Relaxed structures: LaNiO3

In LaNiO3, one Ni atom in 8 was replaced by Al, Fe or Pd. All runs used one cell of 40 atoms, in which the atoms and the lattice relaxed.

LaNiO3 (R-3c), relaxed in r2SCAN+rVV10:
{"group": "R-3c", "cell": {"a": 5.407, "c": 13.045}, "sites": [["La", "6a", 0, 0, 0.25], ["Ni", "6b", 0, 0, 0], ["O", "18e", 0, 0.4581, 0.75]]}

Al substituting for Ni in LaNiO3 (R-3c), 1 in 8, spin-polarized, relaxed in r2SCAN (doubtful: the cells may be in different spin or electronic states, so their differences needn't come from the stated change):
{"group": "R-3", "cell": {"a": 10.899, "c": 13.095}, "sites": [["Al", "3a", 0, 0, 0], ["La", "6c", 0, 0, 0.252], ["La", "18f", 0.0018, 0.4999, 0.7507], ["Ni", "3b", 0, 0, 0.5], ["Ni", "9d", 0, 0.5, 0.5], ["Ni", "9e", 0, 0.5, 0], ["O", "18f", 0.0004, 0.7762, 0.252], ["O", "18f", 0.0028, 0.2777, 0.2491], ["O", "18f", 0.0569, 0.1688, 0.4161], ["O", "18f", 0.0615, 0.897, 0.9176]]}

Al substituting for Ni in LaNiO3 (R-3c), 1 in 8, spin-polarized, relaxed in PBEsol (doubtful):
{"group": "R-3", "cell": {"a": 10.799, "c": 12.97}, "sites": [["Al", "3a", 0, 0, 0], ["La", "6c", 0, 0, 0.2529], ["La", "18f", 0.0007, 0.5011, 0.2491], ["Ni", "3b", 0, 0, 0.5], ["Ni", "9d", 0, 0.5, 0.5], ["Ni", "9e", 0, 0.5, 0], ["O", "18f", 0.0003, 0.2263, 0.7492], ["O", "18f", 0.0003, 0.2744, 0.2498], ["O", "18f", 0.0597, 0.1667, 0.4169], ["O", "18f", 0.0623, 0.8961, 0.9168]]}

Al substituting for Ni in LaNiO3 (R-3c), 1 in 8, spin-polarized, relaxed in r2SCAN+rVV10 (doubtful: the cells may be in different spin or electronic states, so their differences needn't come from the stated change):
{"group": "R-3", "cell": {"a": 10.862, "c": 13.06}, "sites": [["Al", "3a", 0, 0, 0], ["La", "6c", 0, 0, 0.252], ["La", "18f", 0.0017, 0.4999, 0.7506], ["Ni", "3b", 0, 0, 0.5], ["Ni", "9d", 0, 0.5, 0.5], ["Ni", "9e", 0, 0.5, 0], ["O", "18f", 0.0006, 0.7755, 0.252], ["O", "18f", 0.0029, 0.277, 0.2493], ["O", "18f", 0.0579, 0.1688, 0.416], ["O", "18f", 0.0623, 0.8976, 0.9176]]}

Fe substituting for Ni in LaNiO3 (R-3c), 1 in 8, spin-polarized, relaxed in r2SCAN (doubtful: the cells may be in different spin or electronic states, so their differences needn't come from the stated change):
{"group": "R-3", "cell": {"a": 10.944, "c": 13.125}, "sites": [["Fe", "3a", 0, 0, 0], ["La", "6c", 0, 0, 0.2538], ["La", "18f", 0.0014, 0.5004, 0.2487], ["Ni", "3b", 0, 0, 0.5], ["Ni", "9d", 0, 0.5, 0.5], ["Ni", "9e", 0, 0.5, 0], ["O", "18f", 0.0008, 0.223, 0.7484], ["O", "18f", 0.002, 0.2785, 0.2486], ["O", "18f", 0.0557, 0.1671, 0.4168], ["O", "18f", 0.0583, 0.8942, 0.9176]]}

Fe substituting for Ni in LaNiO3 (R-3c), 1 in 8, spin-polarized, relaxed in PBEsol (doubtful):
{"group": "R-3", "cell": {"a": 10.83, "c": 12.973}, "sites": [["Fe", "3a", 0, 0, 0], ["La", "6c", 0, 0, 0.2531], ["La", "18f", 0.0033, 0.5016, 0.249], ["Ni", "3b", 0, 0, 0.5], ["Ni", "9d", 0, 0.5, 0.5], ["Ni", "9e", 0, 0.5, 0], ["O", "18f", 0, 0.7751, 0.2501], ["O", "18f", 0.0004, 0.7248, 0.7495], ["O", "18f", 0.0572, 0.893, 0.9169], ["O", "18f", 0.0605, 0.1667, 0.4171]]}

Fe substituting for Ni in LaNiO3 (R-3c), 1 in 8, spin-polarized, relaxed in r2SCAN+rVV10 (doubtful: the cells may be in different spin or electronic states, so their differences needn't come from the stated change):
{"group": "R-3", "cell": {"a": 10.908, "c": 13.088}, "sites": [["Fe", "3a", 0, 0, 0], ["La", "6c", 0, 0, 0.2538], ["La", "18f", 0.0015, 0.5004, 0.2487], ["Ni", "3b", 0, 0, 0.5], ["Ni", "9d", 0, 0.5, 0.5], ["Ni", "9e", 0, 0.5, 0], ["O", "18f", 0.0006, 0.2238, 0.7485], ["O", "18f", 0.002, 0.2776, 0.2488], ["O", "18f", 0.0562, 0.1666, 0.417], ["O", "18f", 0.0589, 0.895, 0.9176]]}

Fe substituting for Ni in LaNiO3 (R-3c), 1 in 8, spin-polarized, relaxed in HSE06 (doubtful: the cells may differ in a second way, such as a distortion that only some of them made, so their differences needn't come from the stated change):
{"group": "R-3", "cell": {"a": 10.969, "c": 13.105}, "sites": [["Fe", "3a", 0, 0, 0], ["La", "6c", 0, 0, 0.252], ["La", "18f", 0.0012, 0.5024, 0.2486], ["Ni", "3b", 0, 0, 0.5], ["Ni", "9d", 0, 0.5, 0.5], ["Ni", "9e", 0, 0.5, 0], ["O", "18f", 0.0054, 0.2837, 0.2536], ["O", "18f", 0.0089, 0.7846, 0.2501], ["O", "18f", 0.0548, 0.8893, 0.9164], ["O", "18f", 0.0594, 0.1735, 0.4146]]}

Pd substituting for Ni in LaNiO3 (R-3c), 1 in 8, relaxed in r2SCAN:
{"group": "R-3", "cell": {"a": 10.942, "c": 13.127}, "sites": [["La", "6c", 0, 0, 0.2495], ["La", "18f", 0.0089, 0.5027, 0.2506], ["Ni", "3b", 0, 0, 0.5], ["Ni", "9d", 0, 0.5, 0.5], ["Ni", "9e", 0, 0.5, 0], ["O", "18f", 0.0049, 0.7776, 0.2451], ["O", "18f", 0.0053, 0.7286, 0.7442], ["O", "18f", 0.0502, 0.8779, 0.914], ["O", "18f", 0.0675, 0.1666, 0.4167], ["Pd", "3a", 0, 0, 0]]}

Pd substituting for Ni in LaNiO3 (R-3c), 1 in 8, relaxed in PBEsol:
{"group": "R-3", "cell": {"a": 10.904, "c": 12.986}, "sites": [["La", "6c", 0, 0, 0.2494], ["La", "18f", 0.0103, 0.5027, 0.2508], ["Ni", "3b", 0, 0, 0.5], ["Ni", "9d", 0, 0.5, 0.5], ["Ni", "9e", 0, 0.5, 0], ["O", "18f", 0.0048, 0.7794, 0.2449], ["O", "18f", 0.0058, 0.7274, 0.7438], ["O", "18f", 0.0468, 0.8751, 0.9141], ["O", "18f", 0.0665, 0.1664, 0.4167], ["Pd", "3a", 0, 0, 0]]}

Pd substituting for Ni in LaNiO3 (R-3c), 1 in 8, relaxed in r2SCAN+rVV10:
{"group": "R-3", "cell": {"a": 10.906, "c": 13.083}, "sites": [["La", "6c", 0, 0, 0.2496], ["La", "18f", 0.0089, 0.5027, 0.2506], ["Ni", "3b", 0, 0, 0.5], ["Ni", "9d", 0, 0.5, 0.5], ["Ni", "9e", 0, 0.5, 0], ["O", "18f", 0.0049, 0.7768, 0.2451], ["O", "18f", 0.0051, 0.7293, 0.7443], ["O", "18f", 0.0507, 0.8784, 0.9141], ["O", "18f", 0.0683, 0.1665, 0.4166], ["Pd", "3a", 0, 0, 0]]}

Pd substituting for Ni in LaNiO3 (R-3c), 1 in 8, relaxed in HSE06:
{"group": "R-3", "cell": {"a": 10.898, "c": 13.092}, "sites": [["La", "6c", 0, 0, 0.2496], ["La", "18f", 0.0088, 0.5026, 0.2506], ["Ni", "3b", 0, 0, 0.5], ["Ni", "9d", 0, 0.5, 0.5], ["Ni", "9e", 0, 0.5, 0], ["O", "18f", 0.0047, 0.7773, 0.2455], ["O", "18f", 0.0048, 0.7284, 0.7442], ["O", "18f", 0.0508, 0.8789, 0.9139], ["O", "18f", 0.0675, 0.1668, 0.4168], ["Pd", "3a", 0, 0, 0]]}
